Computed properties of Ba2Ru2N3F3 (Fmm2)

This crystal was built from Sr2Ru2N3F3 (Fmm2; itself made from SrRuO3 by substitution) by replacing Sr by Ba.

Structure relaxed by PBE in the program VASP.

Computing times, on virtual CPUs of a shared server
Method | k-points | One run
PBE (VASP) | 6×6×6 | 3.4 min on 6 CPUs
SCAN (VASP) | 6×6×6 | 5.8 min on 8 CPUs
One run is the wall time to compute the 10-atom cell from scratch, at fixed geometry with those k-points, plus any analysis of its bands, orbitals and charges, which differs between methods.

A machine-learned potential finds that this structure, once disturbed, distorts and gains at least 11 meV per atom. The density of states is a broadened average over interpolated bands, and can be 20% or more from the value at the Fermi level itself.

Formation energy (eV/atom): PBE gives −1.379
Volume per atom (Å³): PBE gives 19.56
Density of states at E_F (states/eV per atom): PBE gives 0.18

It has no band gap in PBE, and the states at the Fermi level are mainly Ru d and N p. The machine-learned potential SevenNet-l3i5 has no result, as it relaxes the parent to another structure.

Orthorhombic, Fmm2 (No. 42), with a = 7.758 Å, b = 13.899 Å, c = 7.257 Å
N 8d (0.207, 0, 0.484), 4a (0, 0, 0.186)
F 4a (0, 0, 0.779), 8b (1/4, 1/4, 0.287)
Ba 8c (0, 0.3298, 0.018)
Ru 8d (0.221, 0, 0.228)